Relaxed structures: VW2

In VW2, every W atom was replaced by Nb, Mo or Ta. Each began in the structure of VW2, and the atoms and the lattice relaxed within its symmetry.

VW2 (I4/mmm), relaxed in vdW-DF3-opt1 (Quantum ESPRESSO):
{"group": "I4/mmm", "cell": {"a": 3.093, "c": 9.261}, "sites": [["V", "2a", 0, 0, 0], ["W", "4e", 0, 0, 0.3358]]}

VW2 (I4/mmm), relaxed in r2SCAN+SOC (our DFT code):
{"group": "I4/mmm", "cell": {"a": 3.104, "c": 9.292}, "sites": [["V", "2a", 0, 0, 0], ["W", "4e", 0, 0, 0.3355]]}

VW2 (I4/mmm), relaxed in HISS (our DFT code):
{"group": "I4/mmm", "cell": {"a": 3.087, "c": 9.258}, "sites": [["V", "2a", 0, 0, 0], ["W", "4e", 0, 0, 0.3364]]}

VNb2 (I4/mmm), unstable to distortion according to a learned potential, relaxed in r2SCAN+SOC (our DFT code):
{"group": "I4/mmm", "cell": {"a": 3.189, "c": 9.711}, "sites": [["Nb", "4e", 0, 0, 0.3402], ["V", "2a", 0, 0, 0]]}

VNb2 (I4/mmm), unstable to distortion according to a learned potential, relaxed in HISS (our DFT code):
{"group": "I4/mmm", "cell": {"a": 3.162, "c": 9.797}, "sites": [["Nb", "4e", 0, 0, 0.3447], ["V", "2a", 0, 0, 0]]}

VNb2 (I4/mmm), unstable to distortion according to a learned potential, relaxed in HSE06 (our DFT code):
{"group": "I4/mmm", "cell": {"a": 3.165, "c": 9.759}, "sites": [["Nb", "4e", 0, 0, 0.3425], ["V", "2a", 0, 0, 0]]}

VMo2 (I4/mmm), relaxed in r2SCAN+SOC (our DFT code):
{"group": "I4/mmm", "cell": {"a": 3.091, "c": 9.268}, "sites": [["Mo", "4e", 0, 0, 0.3344], ["V", "2a", 0, 0, 0]]}

VMo2 (I4/mmm), relaxed in HISS (our DFT code):
{"group": "I4/mmm", "cell": {"a": 3.067, "c": 9.19}, "sites": [["Mo", "4e", 0, 0, 0.3347], ["V", "2a", 0, 0, 0]]}

VMo2 (I4/mmm), relaxed in HSE06 (our DFT code):
{"group": "I4/mmm", "cell": {"a": 3.075, "c": 9.21}, "sites": [["Mo", "4e", 0, 0, 0.3347], ["V", "2a", 0, 0, 0]]}

VTa2 (I4/mmm), relaxed in vdW-DF3-opt1 (Quantum ESPRESSO):
{"group": "I4/mmm", "cell": {"a": 3.168, "c": 9.657}, "sites": [["Ta", "4e", 0, 0, 0.3412], ["V", "2a", 0, 0, 0]]}

VTa2 (I4/mmm), relaxed in r2SCAN+SOC (our DFT code):
{"group": "I4/mmm", "cell": {"a": 3.186, "c": 9.735}, "sites": [["Ta", "4e", 0, 0, 0.3416], ["V", "2a", 0, 0, 0]]}

VTa2 (I4/mmm), relaxed in HISS (our DFT code):
{"group": "I4/mmm", "cell": {"a": 3.176, "c": 9.796}, "sites": [["Ta", "4e", 0, 0, 0.3452], ["V", "2a", 0, 0, 0]]}

VNb2 (I4/mmm), held on the lattice of VW2, relaxed in r2SCAN (our DFT code):
{"group": "I4/mmm", "cell": {"a": 3.106, "c": 9.286}, "sites": [["Nb", "4e", 0, 0, 0.3391], ["V", "2a", 0, 0, 0]]}

VNb2 (I4/mmm), held on the lattice of VW2, relaxed in PBEsol (our DFT code):
{"group": "I4/mmm", "cell": {"a": 3.088, "c": 9.244}, "sites": [["Nb", "4e", 0, 0, 0.3388], ["V", "2a", 0, 0, 0]]}

VNb2 (I4/mmm), held on the lattice of VW2, relaxed in LDA (GPAW):
{"group": "I4/mmm", "cell": {"a": 3.064, "c": 9.176}, "sites": [["Nb", "4e", 0, 0, 0.3387], ["V", "2a", 0, 0, 0]]}

VNb2 (I4/mmm), held on the lattice of VW2, relaxed in r2SCAN+SOC (our DFT code):
{"group": "I4/mmm", "cell": {"a": 3.104, "c": 9.292}, "sites": [["Nb", "4e", 0, 0, 0.3392], ["V", "2a", 0, 0, 0]]}

VNb2 (I4/mmm), held on the lattice of VW2, relaxed in HISS (our DFT code):
{"group": "I4/mmm", "cell": {"a": 3.087, "c": 9.257}, "sites": [["Nb", "4e", 0, 0, 0.3419], ["V", "2a", 0, 0, 0]]}

VNb2 (I4/mmm), held on the lattice of VW2, relaxed in HSE06 (our DFT code):
{"group": "I4/mmm", "cell": {"a": 3.096, "c": 9.268}, "sites": [["Nb", "4e", 0, 0, 0.3406], ["V", "2a", 0, 0, 0]]}
